Relaxed structures: MgZn5O6

The amount of N in MgZn5O6 was varied, by putting it in place of one O atom (site 5 of 6) in cells of 36 and 12 atoms. In each cell the atoms and the lattice relaxed.

MgZn5O6 (P3m1), relaxed in PBEsol (VASP):
{"group": "P3m1", "cell": {"a": 3.247, "c": 15.591}, "sites": [["Mg", "1a", 0, 0, 0.3352], ["O", "1a", 0, 0, 0.208], ["O", "1a", 0, 0, 0.539], ["O", "1a", 0, 0, 0.873], ["O", "1c", "2/3", "1/3", 0.04], ["O", "1c", "2/3", "1/3", 0.3722], ["O", "1c", "2/3", "1/3", 0.706], ["Zn", "1a", 0, 0, 0.0003], ["Zn", "1a", 0, 0, 0.6663], ["Zn", "1c", "2/3", "1/3", 0.1671], ["Zn", "1c", "2/3", "1/3", 0.499], ["Zn", "1c", "2/3", "1/3", 0.8333]]}

N substituting for O (site 5 of 6) in MgZn5O6 (P3m1), 5.56% N, relaxed in PBEsol (VASP):
{"group": "P31m", "cell": {"a": 5.609, "c": 15.652}, "sites": [["Mg", "3c", 0, 0.3334, 0.3354], ["N", "1a", 0, 0, 0.0406], ["O", "1a", 0, 0, 0.3727], ["O", "1a", 0, 0, 0.7071], ["O", "2b", "1/3", "2/3", 0.0386], ["O", "2b", "1/3", "2/3", 0.373], ["O", "2b", "1/3", "2/3", 0.706], ["O", "3c", 0, 0.333, 0.5396], ["O", "3c", 0, 0.3349, 0.2088], ["O", "3c", 0, 0.3355, 0.8728], ["Zn", "1a", 0, 0, 0.1639], ["Zn", "1a", 0, 0, 0.4987], ["Zn", "1a", 0, 0, 0.8341], ["Zn", "2b", "1/3", "2/3", 0.1667], ["Zn", "2b", "1/3", "2/3", 0.4991], ["Zn", "2b", "1/3", "2/3", 0.8325], ["Zn", "3c", 0, 0.3248, 0.0004], ["Zn", "3c", 0, 0.3327, 0.6661]]}

N substituting for O (site 5 of 6) in MgZn5O6 (P3m1), 16.7% N, spin-polarized, relaxed in PBEsol (VASP):
12
Lattice="2.7872 0 -1.6092 0 0 3.2184 0 -15.798 0" pbc="T T T"
Zn 1.858 -15.788 0
O 1.858 -13.782 0
Zn 1.858 -10.513 0
O 1.858 -8.541 0
Mg 1.858 -5.296 0
O 1.858 -3.327 0
Zn 0.929 -13.145 1.609
O 0.929 -11.166 1.609
Zn 0.929 -7.877 1.609
O 0.929 -5.914 1.609
Zn 0.929 -2.588 1.609
N 0.929 -0.631 1.609
